Relaxed structures from a DFT study of Ga on Nb's site in Nb2O5 (C2/c)

They can include metastable forms and reference structures, such as a clean host or a free molecule. Learned potentials proposed many of the starting structures, and made any amorphous part.

A periodic cell (GaNb19O50, charge -2), relaxed in r2SCAN:
70
Lattice="6.3972 -7.3394 0.0298 -7.8231 -2.4465 5.3619 -4.9713 -7.3394 -5.4214" pbc="T T T"
Nb -0.567 -13.549 -4.069
O -5.256 -6.874 -4.063
Nb -3.539 -11.121 -4.037
Ga -3.47 -6.143 -3.953
O -1.702 -15.056 -3.412
O -1.757 -10.141 -3.404
O 2.15 -11.946 -2.903
O -4.279 -9.525 -2.892
O -7.091 -10.065 -2.553
O -0.682 -12.523 -2.533
O -0.706 -7.6 -2.512
O -3.231 -6.96 -2.059
O -3.237 -11.893 -2.027
O 3.15 -9.411 -2.004
O -6.05 -12.652 -1.39
Nb -1.493 -11.052 -1.385
Nb 2.097 -10.978 -1.39
O 0.318 -10.275 -1.386
Nb -7.809 -8.512 -1.393
Nb -4.227 -8.506 -1.397
O -6.026 -7.792 -1.372
Nb -1.442 -6.053 -1.367
O 0.358 -5.342 -1.352
Nb -4.345 -13.596 -1.256
Nb 2.146 -6.057 -1.324
O -2.4 -14.302 -0.698
O -8.84 -11.872 -0.739
O -2.452 -9.422 -0.707
O 3.964 -6.972 -0.672
O -2.461 -4.522 -0.712
O -4.953 -14.987 -0.222
O -4.972 -10.038 -0.199
O 1.435 -7.629 -0.201
O -4.98 -5.159 -0.201
O 1.429 -2.726 -0.13
O -7.809 -14.399 0.139
O -7.795 -9.49 0.141
O -1.426 -11.95 0.2
O -1.439 -7.052 0.158
O -1.429 -2.162 0.172
O -10.328 -10.144 0.624
O -3.952 -12.584 0.684
O -3.95 -7.674 0.681
O 2.45 -5.269 0.681
O -3.948 -2.8 0.673
O -6.789 -11.741 1.283
Nb -5.018 -11.051 1.314
Nb -8.63 -11.007 1.306
O -0.351 -9.307 1.341
Nb -2.147 -8.62 1.325
O -6.758 -6.879 1.332
Nb -8.563 -6.181 1.315
Nb -4.986 -6.132 1.343
O -0.381 -4.44 1.313
Nb -2.163 -3.705 1.333
Nb 1.445 -8.571 1.365
O -3.166 -10.141 1.99
O -9.551 -7.704 1.959
O -3.167 -5.249 1.995
O -5.675 -9.506 2.502
O 0.734 -7.06 2.496
O -5.674 -4.628 2.552
O -2.131 -7.598 2.846
O -8.539 -5.177 2.848
O -4.651 -6.982 3.368
O -4.647 -2.091 3.37
Nb -2.874 -10.981 4.019
O -1.093 -10.239 4.012
Nb -2.843 -6.055 4.037
Nb -5.706 -3.589 4.095

A periodic cell (GaNb19O50), relaxed in r2SCAN:
70
Lattice="6.3972 -7.3394 0.0298 -7.8231 -2.4465 5.3619 -4.9713 -7.3394 -5.4214" pbc="T T T"
Nb -0.627 -13.536 -4.073
Nb -3.531 -11.09 -4.064
O -5.32 -6.899 -4.048
Ga -3.549 -6.358 -4.047
O -1.728 -15.062 -3.4
O -1.742 -10.135 -3.396
O 2.824 -11.899 -2.964
O -4.277 -9.538 -2.895
O -0.744 -7.485 -2.623
O -0.673 -12.545 -2.521
O -7.107 -10.058 -2.54
O -3.239 -6.995 -2.082
O -3.19 -11.903 -2.001
O 3.153 -9.387 -1.981
Nb -1.529 -11.026 -1.459
O 0.423 -10.4 -1.53
O -6.066 -12.669 -1.378
Nb -7.812 -8.499 -1.4
Nb -4.252 -8.524 -1.392
O -6.035 -7.786 -1.366
O 0.307 -5.354 -1.376
Nb -1.477 -6.109 -1.309
Nb 2.104 -6.045 -1.33
Nb -4.385 -13.611 -1.187
Nb 2.187 -10.887 -1.19
O -8.852 -11.88 -0.751
O -2.418 -9.42 -0.724
O 3.935 -6.971 -0.675
O -2.432 -14.321 -0.631
O -2.433 -4.551 -0.617
O -4.96 -5.228 -0.271
O -4.99 -15.029 -0.209
O -4.965 -10.044 -0.2
O 1.41 -7.626 -0.201
O 1.418 -2.751 -0.17
O -7.784 -9.51 0.119
O -7.823 -14.394 0.154
O -1.367 -11.855 0.231
O -1.411 -7.085 0.203
O -1.445 -2.177 0.199
O -3.942 -12.542 0.636
O -10.327 -10.187 0.581
O -3.971 -2.817 0.613
O -3.942 -7.702 0.676
O 2.441 -5.268 0.681
Nb -8.493 -5.964 1.239
O -6.779 -11.769 1.296
Nb -8.59 -11.008 1.253
Nb -5.027 -11.02 1.337
O -0.347 -9.336 1.344
Nb -2.15 -8.652 1.349
O -6.806 -6.888 1.321
Nb -4.988 -6.163 1.308
Nb 1.394 -8.492 1.408
O -0.354 -4.468 1.369
Nb -2.109 -3.738 1.371
O -3.173 -10.157 2.01
O -3.191 -5.257 1.985
O -9.954 -7.425 2.142
O -5.702 -9.494 2.491
O 0.711 -7.038 2.511
O -5.688 -4.641 2.485
O -2.135 -7.62 2.859
O -8.535 -5.142 2.859
O -4.654 -2.097 3.346
O -4.673 -6.988 3.356
O -1.075 -10.24 4.036
Nb -2.865 -6.086 4.029
Nb -5.689 -3.615 4.026
Nb -2.858 -10.953 4.07

A periodic cell (GaNb19O50), relaxed in r2SCAN:
70
Lattice="6.3972 -7.3394 0.0298 -7.8231 -2.4465 5.3619 -4.9713 -7.3394 -5.4214" pbc="T T T"
Nb -3.545 -10.993 -4.175
Nb -0.645 -13.502 -4.055
O -5.33 -6.82 -3.982
Ga -3.637 -6.051 -3.633
O -1.746 -15.001 -3.375
O -1.762 -10.097 -3.435
O 2.075 -11.798 -2.927
O -4.284 -9.463 -2.942
O -0.744 -12.435 -2.527
O -7.059 -10.049 -2.53
O -0.723 -7.576 -2.525
O -3.268 -11.773 -2.11
O 3.162 -9.385 -1.99
O -3.268 -6.941 -1.981
Nb -4.143 -13.249 -1.414
Nb -1.377 -10.93 -1.372
Nb -7.848 -8.52 -1.413
Nb -4.267 -8.53 -1.388
O 0.364 -5.307 -1.354
O -6 -12.793 -1.296
Nb 2.146 -10.934 -1.326
O 0.364 -10.16 -1.303
O -6.078 -7.807 -1.333
Nb 2.151 -6.05 -1.343
Nb -1.406 -6.034 -1.348
O -2.56 -14.335 -0.688
O -8.833 -11.857 -0.739
O -2.481 -9.402 -0.734
O 3.945 -6.95 -0.658
O -2.46 -4.5 -0.701
O 1.379 -2.726 -0.304
O -4.988 -10.089 -0.23
O 1.419 -7.558 -0.167
O -4.986 -5.134 -0.217
O -7.821 -14.387 0.146
O -1.518 -11.95 0.13
O -7.918 -9.506 0.141
O -10.687 -9.02 0.067
O -1.439 -7.038 0.179
O -1.396 -2.143 0.185
O -4.032 -12.679 0.645
O -10.448 -10.359 0.669
O -3.974 -7.667 0.682
O 2.431 -5.2 0.673
O -3.923 -2.753 0.655
O -6.728 -11.786 1.336
Nb -8.477 -11.046 1.322
Nb -4.949 -11.032 1.329
O -0.37 -9.295 1.315
Nb -2.166 -8.57 1.328
O -6.779 -6.857 1.301
Nb -8.586 -6.196 1.325
Nb -5 -6.107 1.339
O -0.358 -4.416 1.343
Nb -2.14 -3.69 1.348
Nb 1.415 -8.574 1.357
O -3.189 -10.14 1.959
O -9.61 -7.662 2.048
O -3.153 -5.226 1.993
O -5.704 -9.505 2.486
O -5.682 -4.586 2.506
O 0.689 -7.103 2.619
O -8.57 -5.142 2.81
O -2.142 -7.608 2.867
O -4.576 -2.132 3.237
O -4.651 -6.965 3.355
O -1.122 -10.222 3.92
Nb -2.879 -10.962 4.038
Nb -2.867 -6.052 4.042
Nb -5.722 -3.52 4.027

A periodic cell (GaNb47O120, charge -2), relaxed in r2SCAN:
168
Lattice="-12.7944 0 -0.0595 -3.5454 7.3394 -10.813 -3.5454 -7.3394 -10.813" pbc="T T T"
O -17.421 -0.369 -20.999
O -7.392 0.474 -20.257
O -10.243 -0.376 -19.624
O -12.788 0.267 -19.103
O -15.627 -0.29 -18.754
O -11.761 -2.093 -18.257
O -18.159 0.362 -18.312
Nb -9.96 -1.168 -17.602
Nb -6.377 -1.16 -17.603
O -8.173 -0.456 -17.578
Nb -12.792 1.245 -17.562
Nb -16.362 1.268 -17.629
O -14.577 1.983 -17.589
O -17.382 -2.086 -16.976
O -17.38 2.808 -16.956
O -10.977 0.359 -16.917
O -7.098 -2.724 -16.42
O -13.486 -0.288 -16.379
O -7.107 2.156 -16.411
O -9.956 -2.178 -16.073
O -16.374 0.273 -16.092
O -9.948 2.708 -16.035
O -12.471 -2.837 -15.566
O -6.088 -0.368 -15.536
O -12.478 2.096 -15.528
O -8.873 -4.453 -14.907
Nb -10.657 -3.719 -14.901
Nb -7.094 -3.709 -14.892
O -15.298 -2.007 -14.928
Nb -17.072 -1.268 -14.927
Nb -13.498 -1.324 -14.851
O -8.894 0.453 -14.875
Nb -10.691 1.176 -14.862
Nb -7.111 1.171 -14.877
O -15.29 2.903 -14.894
Nb -17.082 3.621 -14.915
Nb -13.512 3.654 -14.863
O -5.297 -2.811 -14.217
O -11.699 -0.371 -14.234
O -5.302 2.073 -14.205
O -11.678 4.518 -14.22
O -14.189 -4.633 -13.764
O -7.825 -2.184 -13.719
O -14.229 0.258 -13.725
O -7.817 2.724 -13.711
O -14.185 5.168 -13.682
O -17.052 -5.17 -13.395
O -10.64 -2.754 -13.36
O -17.069 -0.286 -13.39
O -17.063 4.601 -13.374
O -10.663 2.157 -13.328
O -13.175 -2.12 -12.859
O -6.778 -4.537 -12.844
O -6.806 0.347 -12.83
O -13.184 2.794 -12.839
O -6.788 5.252 -12.824
Nb -11.36 -6.072 -12.199
Nb -7.789 -6.069 -12.166
O -9.571 -5.347 -12.202
Nb -4.982 -3.618 -12.162
O -16.003 -2.892 -12.227
Nb -11.47 -1.258 -12.184
Nb -7.865 -1.193 -12.183
O -9.637 -0.505 -12.206
Nb -14.213 1.25 -12.2
Nb -5.001 1.247 -12.162
O -16.006 1.971 -12.207
Nb -11.387 3.713 -12.172
Nb -7.812 3.709 -12.175
O -9.595 4.432 -12.178
Nb -4.983 6.148 -12.163
Nb -14.296 -3.828 -12.093
Nb -14.211 6.219 -12.148
O -12.348 -4.531 -11.535
O -6.016 -2.091 -11.511
O -12.415 0.349 -11.523
O -6.011 2.799 -11.512
O -12.398 5.246 -11.538
O -14.895 -5.217 -11.057
O -8.53 -2.74 -11.009
O -14.931 -0.289 -11.036
O -8.533 2.153 -11.024
O -14.936 4.609 -11.045
O -8.517 7.062 -11.016
O -11.338 -7.052 -10.666
O -4.974 -4.615 -10.636
O -11.372 -2.182 -10.626
O -4.986 0.264 -10.629
O -11.376 2.718 -10.641
O -4.975 5.164 -10.627
O -13.891 -2.823 -10.156
O -13.902 2.074 -10.158
O -7.499 -5.261 -10.149
O -7.51 -0.375 -10.141
O -7.506 4.524 -10.134
Nb -5.559 -6.213 -9.473
O -10.303 -4.461 -9.475
Nb -12.098 -3.76 -9.478
Nb -8.507 -3.761 -9.488
O -3.916 -2.005 -9.463
Nb -14.917 -1.293 -9.511
Nb -5.707 -1.293 -9.475
O -10.309 0.444 -9.485
Nb -12.096 1.165 -9.497
Nb -8.525 1.168 -9.487
O -3.919 2.896 -9.464
Nb -14.924 3.622 -9.519
Nb -5.706 3.625 -9.464
O -10.323 5.389 -9.512
Nb -12.16 6.12 -9.506
Nb -8.542 6.079 -9.48
Ga -14.848 -6.157 -9.411
O -13.099 -5.282 -8.84
O -6.722 -2.825 -8.816
O -13.117 -0.376 -8.842
O -6.721 2.071 -8.824
O -13.122 4.524 -8.841
O -2.816 -4.622 -8.323
O -9.238 -2.189 -8.312
O -2.844 0.266 -8.296
O -9.241 2.723 -8.338
O -2.856 5.163 -8.301
O -12.095 2.157 -7.963
O -5.679 -5.182 -7.934
O -12.096 -2.75 -7.948
O -5.697 -0.291 -7.947
O -5.688 4.597 -7.927
O -14.612 -2.089 -7.473
O -14.615 2.801 -7.47
O -8.226 -4.556 -7.428
O -8.214 0.352 -7.447
Nb -6.393 -3.682 -6.781
Nb -2.836 -3.67 -6.806
O -4.625 -2.922 -6.772
Nb -12.802 -1.205 -6.801
Nb -9.219 -1.207 -6.786
O -11.018 -0.482 -6.796
Nb -6.409 1.25 -6.779
Nb -2.833 1.252 -6.763
O -4.622 1.976 -6.777
Nb -12.81 3.712 -6.814
Nb -9.234 3.701 -6.797
O -11.02 4.427 -6.8
O -13.828 0.35 -6.152
O -7.43 -2.112 -6.122
O -7.429 2.795 -6.14
O -9.947 2.147 -5.654
O -9.964 -2.722 -5.599
O -3.56 -0.284 -5.599
O -12.802 -2.175 -5.255
O -12.806 2.721 -5.279
O -6.394 0.264 -5.247
O -2.53 -2.81 -4.699
O -8.916 -0.365 -4.736
O -2.526 2.077 -4.721
O -5.336 -1.996 -4.07
Nb -7.133 -1.277 -4.08
Nb -3.554 -1.274 -4.066
O -11.734 0.449 -4.112
Nb -13.52 1.175 -4.11
Nb -9.954 1.199 -4.091
O -1.742 -0.368 -3.392
O -8.122 2.071 -3.442
O -4.247 0.266 -2.884
O -7.097 -0.289 -2.548
O -9.617 0.365 -2.053
O -12.457 -0.448 -1.427
O -2.436 0.358 -0.683

A periodic cell (GaNb47O120), relaxed in r2SCAN:
168
Lattice="-12.7944 0 -0.0595 -3.5454 7.3394 -10.813 -3.5454 -7.3394 -10.813" pbc="T T T"
O -17.425 -0.389 -21.041
O -7.453 0.468 -20.238
O -10.274 -0.38 -19.637
O -12.8 0.271 -19.121
O -15.668 -0.16 -18.869
O -11.769 -2.088 -18.267
O -18.168 0.343 -18.331
Nb -9.972 -1.173 -17.603
Nb -6.395 -1.182 -17.609
O -8.183 -0.468 -17.582
Nb -16.386 1.218 -17.578
Nb -12.823 1.231 -17.575
O -14.61 1.974 -17.622
O -17.382 -2.077 -16.979
O -10.983 0.364 -16.933
O -17.333 2.8 -16.884
O -7.068 2.119 -16.502
O -7.103 -2.729 -16.423
O -13.496 -0.278 -16.391
O -9.965 -2.171 -16.068
O -16.336 0.256 -16.053
O -9.926 2.733 -16.058
O -12.481 -2.822 -15.571
O -12.456 2.099 -15.557
O -6.077 -0.364 -15.544
O -8.892 -4.456 -14.912
Nb -10.672 -3.707 -14.904
Nb -7.121 -3.715 -14.893
O -15.312 -2.02 -14.933
Nb -17.101 -1.297 -14.911
Nb -13.531 -1.329 -14.863
O -8.882 0.47 -14.913
Nb -10.676 1.186 -14.898
Nb -7.097 1.188 -14.919
O -15.243 2.883 -14.876
Nb -17 3.602 -14.907
Nb -13.462 3.667 -14.898
O -5.314 -2.827 -14.211
O -11.693 -0.363 -14.24
O -5.298 2.094 -14.227
O -11.668 4.53 -14.247
O -14.188 -4.631 -13.758
O -7.807 2.739 -13.765
O -7.832 -2.182 -13.725
O -14.226 0.266 -13.739
O -14.189 5.175 -13.737
O -17.067 -5.17 -13.384
O -10.649 -2.753 -13.353
O -17.083 -0.294 -13.39
O -10.656 2.166 -13.363
O -17.065 4.624 -13.394
O -13.17 -2.103 -12.879
O -6.816 0.358 -12.86
O -13.17 2.811 -12.863
O -6.787 5.253 -12.864
O -6.799 -4.538 -12.841
Nb -11.484 -1.181 -12.28
Nb -11.384 -6.058 -12.209
Nb -7.82 -6.055 -12.166
O -9.593 -5.331 -12.206
Nb -5 -3.617 -12.154
O -16.019 -2.891 -12.23
Nb -7.864 -1.177 -12.199
O -9.645 -0.488 -12.241
Nb -14.23 1.291 -12.232
Nb -5.013 1.251 -12.178
O -16.023 1.993 -12.244
Nb -11.373 3.717 -12.193
Nb -7.806 3.703 -12.21
O -9.585 4.439 -12.208
Nb -14.217 6.199 -12.199
Nb -4.986 6.157 -12.178
Nb -14.325 -3.842 -12.078
O -12.422 0.369 -11.554
O -12.393 5.255 -11.552
O -12.376 -4.527 -11.482
O -6.036 -2.084 -11.525
O -6.018 2.807 -11.533
O -14.931 -5.239 -11.055
O -14.956 -0.24 -11.057
O -8.534 2.157 -11.058
O -14.932 4.604 -11.078
O -8.559 -2.73 -11.012
O -8.534 7.063 -11.033
O -11.343 -7.058 -10.696
O -11.366 2.73 -10.662
O -4.994 -4.606 -10.621
O -11.344 -2.075 -10.615
O -4.999 0.275 -10.642
O -4.985 5.174 -10.644
O -7.532 -5.26 -10.16
O -13.9 -2.75 -10.21
O -7.519 -0.368 -10.158
O -13.898 2.092 -10.182
O -7.511 4.528 -10.16
Nb -12.047 -3.518 -9.574
Ga -14.935 -6.353 -9.521
Nb -5.629 -6.208 -9.492
O -10.366 -4.442 -9.475
Nb -8.536 -3.743 -9.496
O -3.915 -1.989 -9.484
Nb -5.716 -1.282 -9.488
Nb -14.942 -1.226 -9.533
O -10.312 0.464 -9.499
Nb -12.098 1.187 -9.507
Nb -8.528 1.187 -9.511
O -3.919 2.904 -9.486
Nb -14.93 3.632 -9.541
Nb -5.707 3.633 -9.481
O -10.327 5.377 -9.504
Nb -12.137 6.094 -9.542
Nb -8.534 6.074 -9.498
O -6.741 -2.824 -8.846
O -13.119 -0.349 -8.845
O -6.723 2.079 -8.843
O -13.124 4.546 -8.847
O -13.499 -4.977 -8.674
O -14.911 -4.578 -8.44
O -9.244 2.734 -8.354
O -9.25 -2.18 -8.324
O -2.853 0.296 -8.305
O -2.866 5.168 -8.323
O -5.692 -5.196 -7.951
O -12.092 -2.683 -7.953
O -5.7 -0.293 -7.955
O -12.092 2.174 -7.973
O -5.7 4.603 -7.942
O -14.613 -2.041 -7.459
O -8.21 0.363 -7.466
O -14.615 2.819 -7.484
O -8.218 -4.551 -7.432
O -4.54 -3.04 -6.929
Nb -6.425 -3.69 -6.811
Nb -9.206 -1.186 -6.802
Nb -12.781 -1.146 -6.783
O -11 -0.447 -6.79
Nb -6.414 1.268 -6.798
Nb -2.838 1.289 -6.77
O -4.625 1.995 -6.787
Nb -12.808 3.724 -6.816
Nb -9.242 3.707 -6.811
O -11.026 4.451 -6.811
Nb -2.751 -3.552 -6.638
O -7.405 -2.102 -6.158
O -13.831 0.378 -6.158
O -7.438 2.803 -6.149
O -9.958 2.16 -5.663
O -9.947 -2.722 -5.636
O -3.558 -0.28 -5.616
O -12.804 -2.165 -5.262
O -6.393 0.28 -5.266
O -12.81 2.736 -5.278
O -2.535 -2.819 -4.794
O -8.908 -0.359 -4.753
O -2.539 2.08 -4.727
O -5.325 -1.991 -4.125
Nb -7.127 -1.245 -4.096
O -11.74 0.457 -4.119
Nb -13.521 1.198 -4.11
Nb -9.96 1.21 -4.104
Nb -3.581 -1.202 -4.048
O -1.747 -0.362 -3.412
O -8.133 2.078 -3.443
O -4.282 0.288 -2.916
O -7.086 -0.276 -2.561
O -9.616 0.363 -2.071
O -12.456 -0.443 -1.427
O -2.464 0.362 -0.708

A periodic cell (GaNb47O120), relaxed in r2SCAN:
168
Lattice="-12.7944 0 -0.0595 -3.5454 7.3394 -10.813 -3.5454 -7.3394 -10.813" pbc="T T T"
O -7.432 0.486 -20.208
O -10.233 -0.383 -19.627
O -12.762 0.305 -19.164
O -15.61 -0.275 -18.779
O -11.737 -2.084 -18.252
O -18.152 0.356 -18.251
Nb -9.937 -1.177 -17.589
Nb -6.372 -1.23 -17.58
O -8.147 -0.472 -17.572
Nb -16.302 1.278 -17.605
Nb -12.743 1.297 -17.634
O -14.539 2.02 -17.61
O -17.359 -2.101 -16.974
O -10.97 0.367 -16.957
O -17.37 2.805 -16.963
O -13.515 -0.266 -16.523
O -7.088 -2.754 -16.417
O -7.089 2.164 -16.442
O -9.931 -2.167 -16.054
O -16.33 0.264 -16.079
O -9.938 2.735 -16.073
O -12.453 -2.782 -15.581
O -12.463 2.104 -15.567
O -6.061 -0.379 -15.528
Nb -13.477 -1.221 -14.985
O -8.87 -4.436 -14.875
Nb -10.655 -3.708 -14.902
Nb -7.074 -3.733 -14.876
O -15.25 -1.99 -14.913
Nb -17.046 -1.269 -14.924
O -8.875 0.47 -14.904
Nb -10.663 1.212 -14.905
Nb -7.083 1.173 -14.909
O -15.268 2.901 -14.921
Nb -17.056 3.619 -14.93
Nb -13.495 3.66 -14.889
O -11.675 -0.354 -14.26
O -5.261 -2.83 -14.21
O -5.275 2.066 -14.228
O -11.672 4.538 -14.236
O -14.191 0.3 -13.793
O -7.784 -2.164 -13.737
O -7.791 2.718 -13.731
O -14.196 5.153 -13.691
O -14.215 -4.685 -13.649
O -17.053 -5.198 -13.392
O -10.653 -2.702 -13.374
O -17.037 -0.306 -13.379
O -10.64 2.165 -13.361
O -17.083 4.579 -13.386
O -13.175 -2.029 -12.952
O -13.157 2.793 -12.867
O -6.773 -4.536 -12.834
O -6.759 0.359 -12.85
O -6.791 5.251 -12.845
Nb -14.061 -3.502 -12.257
Nb -11.391 -6.128 -12.213
Nb -7.811 -6.068 -12.171
O -9.62 -5.372 -12.185
Nb -4.955 -3.652 -12.174
Nb -7.75 -1.194 -12.195
Nb -11.294 -1.141 -12.212
O -9.537 -0.424 -12.168
Nb -14.177 1.253 -12.235
Nb -4.966 1.266 -12.175
O -15.966 1.968 -12.228
Nb -11.375 3.72 -12.189
Nb -7.802 3.691 -12.192
O -9.579 4.425 -12.192
Nb -5.015 6.128 -12.172
Nb -14.234 6.216 -12.178
O -15.929 -3.038 -12.143
O -12.372 0.366 -11.574
O -12.492 -4.591 -11.524
O -5.969 -2.092 -11.531
O -5.985 2.805 -11.524
O -12.372 5.239 -11.532
O -14.877 -0.329 -11.082
O -14.923 4.563 -11.101
O -8.516 -2.716 -11.048
O -8.511 2.165 -11.024
O -8.519 7.052 -11.03
O -11.425 -7.105 -10.662
O -14.201 -6.61 -10.691
O -11.437 -2.191 -10.733
O -11.355 2.716 -10.66
O -4.956 -4.636 -10.642
O -4.961 0.279 -10.642
O -4.955 5.165 -10.626
O -7.513 -5.242 -10.165
O -13.954 -2.919 -10.195
O -13.879 2.057 -10.184
O -7.467 4.53 -10.153
O -7.47 -0.361 -10.147
O -13.958 6.724 -10.134
Nb -14.9 3.614 -9.555
Nb -5.592 -6.191 -9.481
O -10.314 -4.428 -9.523
Nb -12.117 -3.762 -9.481
Nb -8.512 -3.721 -9.52
O -3.895 -1.982 -9.473
Nb -14.904 -1.282 -9.526
Nb -5.684 -1.257 -9.469
O -10.29 0.439 -9.51
Nb -12.074 1.172 -9.511
Nb -8.505 1.172 -9.491
O -3.895 2.884 -9.466
Nb -5.673 3.62 -9.466
O -10.228 5.308 -9.458
Nb -11.987 6.021 -9.466
Nb -8.444 6.09 -9.485
Ga -14.994 -6.087 -9.062
O -13.102 -0.379 -8.878
O -13.097 4.519 -8.871
O -6.707 -2.799 -8.841
O -6.705 2.081 -8.825
O -13.121 -5.224 -8.743
O -2.878 -4.498 -8.346
O -9.235 -2.157 -8.35
O -2.83 0.272 -8.329
O -9.226 2.714 -8.331
O -2.835 5.142 -8.305
O -12.073 -2.697 -7.997
O -12.073 2.15 -7.97
O -5.69 -5.157 -7.945
O -5.668 -0.278 -7.933
O -5.678 4.602 -7.93
O -8.211 -4.498 -7.467
O -14.59 -2.073 -7.48
O -8.19 0.363 -7.456
O -14.589 2.792 -7.482
Nb -6.376 -3.635 -6.807
Nb -2.827 -3.602 -6.759
O -4.608 -2.869 -6.756
Nb -12.774 -1.182 -6.811
Nb -9.211 -1.193 -6.81
O -10.998 -0.446 -6.805
Nb -6.397 1.268 -6.777
Nb -2.824 1.253 -6.787
O -4.607 1.989 -6.778
Nb -12.796 3.687 -6.805
Nb -9.226 3.713 -6.805
O -11.017 4.44 -6.823
O -13.818 0.356 -6.169
O -7.419 -2.087 -6.136
O -7.418 2.813 -6.123
O -9.949 -2.702 -5.618
O -3.549 -0.281 -5.618
O -9.941 2.214 -5.609
O -12.784 -2.172 -5.278
O -12.784 2.717 -5.265
O -6.378 0.283 -5.245
O -8.897 -0.339 -4.773
O -2.521 -2.805 -4.719
O -2.515 2.068 -4.727
O -5.33 -1.996 -4.082
Nb -7.111 -1.27 -4.095
Nb -3.548 -1.259 -4.08
O -11.723 0.444 -4.134
Nb -13.513 1.158 -4.117
Nb -9.942 1.174 -4.1
O -1.747 -0.377 -3.415
O -8.142 2.108 -3.416
O -4.247 0.279 -2.895
O -7.064 -0.283 -2.552
O -9.559 0.284 -2.171
O -12.49 -0.496 -1.501
O -2.459 0.353 -0.68

A periodic cell (GaNb19O50), relaxed in r2SCAN:
70
Lattice="6.3972 -7.3394 0.0298 -7.8231 -2.4465 5.3619 -4.9713 -7.3394 -5.4214" pbc="T T T"
Nb -0.587 -13.569 -4.069
Nb -3.522 -11.055 -4.149
O -5.326 -6.999 -4.024
Ga -3.458 -6.522 -3.862
O -1.756 -15.031 -3.385
O -1.749 -10.167 -3.429
O 2.163 -11.666 -3.077
O -4.253 -9.509 -2.934
O -7.108 -10.064 -2.568
O -0.671 -12.49 -2.55
O -0.743 -7.631 -2.548
O -3.249 -11.862 -2.087
O 3.192 -9.378 -1.984
O -3.275 -6.962 -2.022
Nb -1.347 -10.987 -1.391
Nb -4.253 -8.569 -1.38
Nb -7.819 -8.545 -1.399
O -6.051 -7.815 -1.366
Nb -1.398 -6.068 -1.384
O 0.373 -5.337 -1.351
Nb -4.164 -13.306 -1.349
O -6.01 -12.796 -1.278
Nb 2.192 -10.935 -1.344
O 0.396 -10.212 -1.329
Nb 2.168 -6.05 -1.337
O -8.835 -11.886 -0.777
O -2.448 -9.454 -0.735
O 3.95 -6.985 -0.666
O -2.435 -4.518 -0.734
O -2.611 -14.425 -0.632
O -4.941 -5.191 -0.305
O 1.408 -2.755 -0.269
O -4.985 -10.082 -0.223
O 1.403 -7.586 -0.162
O -7.894 -14.437 0.1
O -1.431 -12.02 0.1
O -7.785 -9.526 0.127
O -1.437 -7.074 0.141
O -1.402 -2.172 0.162
O -10.315 -10.198 0.543
O -3.947 -2.792 0.585
O -3.904 -12.549 0.675
O -3.949 -7.705 0.653
O 2.425 -5.261 0.683
O -5.443 -14.596 0.964
O -6.761 -11.766 1.294
Nb -8.565 -11.056 1.271
Nb -4.986 -11.036 1.339
O -0.344 -9.327 1.333
Nb -2.133 -8.617 1.309
O -6.754 -6.877 1.27
Nb -8.568 -6.213 1.343
Nb -4.975 -6.147 1.263
Nb -2.126 -3.718 1.316
Nb 1.435 -8.569 1.362
O -0.357 -4.441 1.35
O -3.162 -10.135 1.987
O -9.522 -7.74 2.005
O -3.152 -5.252 1.954
O -5.67 -4.622 2.433
O -5.695 -9.52 2.503
O 0.676 -7.119 2.645
O -2.123 -7.612 2.838
O -8.517 -5.157 2.838
O -4.659 -6.986 3.314
O -4.633 -2.115 3.327
Nb -2.818 -10.957 4.029
O -1.045 -10.191 4.021
Nb -2.854 -6.095 4.006
Nb -5.679 -3.624 3.984

A periodic cell (GaNb19O50), relaxed in r2SCAN:
70
Lattice="6.3972 -7.3394 0.0298 -7.8231 -2.4465 5.3619 -4.9713 -7.3394 -5.4214" pbc="T T T"
O 1.137 -13.961 -4.413
Nb -0.749 -13.442 -4.073
Nb -3.553 -11.005 -4.101
Ga -3.257 -6.191 -3.79
O -1.706 -15.023 -3.403
O -1.732 -10.152 -3.377
O 2.197 -12.004 -2.852
O -4.248 -9.475 -2.924
O -0.7 -12.508 -2.496
O -7.09 -10.06 -2.518
O -0.685 -7.611 -2.492
O -3.241 -11.829 -2.072
O 3.176 -9.424 -2.023
O -3.209 -6.982 -2.01
Nb -4.156 -13.298 -1.388
Nb 2.202 -11.016 -1.368
Nb -1.342 -10.918 -1.372
Nb -7.797 -8.529 -1.384
Nb -4.238 -8.522 -1.36
O -6.023 -7.761 -1.441
Nb 2.171 -6.085 -1.37
O -5.994 -12.779 -1.29
O 0.408 -10.224 -1.326
Nb -1.364 -6.073 -1.308
O 0.39 -5.318 -1.303
O -8.815 -11.837 -0.761
O -2.594 -14.403 -0.652
O -2.424 -9.415 -0.716
O 3.925 -6.963 -0.7
O -2.416 -4.524 -0.682
O -4.947 -10.084 -0.225
O 1.424 -7.595 -0.167
O -4.957 -5.156 -0.191
O 1.431 -2.713 -0.214
O -5.736 -15.631 0.092
O -1.482 -11.977 0.127
O -7.947 -14.304 0.185
O -7.756 -9.476 0.155
O -1.407 -7.059 0.215
O -1.405 -2.144 0.192
O -10.281 -10.174 0.645
O -4.011 -12.692 0.668
O -3.94 -7.693 0.671
O 2.447 -5.249 0.726
O -3.921 -2.783 0.696
O -6.769 -11.767 1.282
Nb -5.006 -11.084 1.317
Nb -8.594 -11.008 1.311
O -0.349 -9.326 1.339
O -6.742 -6.875 1.287
Nb -8.533 -6.158 1.317
Nb -4.965 -6.136 1.345
Nb -2.15 -8.62 1.364
Nb 1.431 -8.592 1.359
O -0.351 -4.419 1.366
Nb -2.147 -3.695 1.351
O -3.177 -10.16 1.97
O -9.472 -7.715 2.004
O -3.127 -5.248 1.998
O -5.707 -9.518 2.464
O -5.64 -4.608 2.522
O 0.711 -7.094 2.595
O -8.541 -5.176 2.841
O -2.148 -7.625 2.889
O -4.652 -6.98 3.361
O -4.633 -2.059 3.369
O -1.085 -10.297 3.928
Nb -2.865 -10.97 4.032
Nb -2.847 -6.054 4.046
Nb -5.674 -3.563 4.049
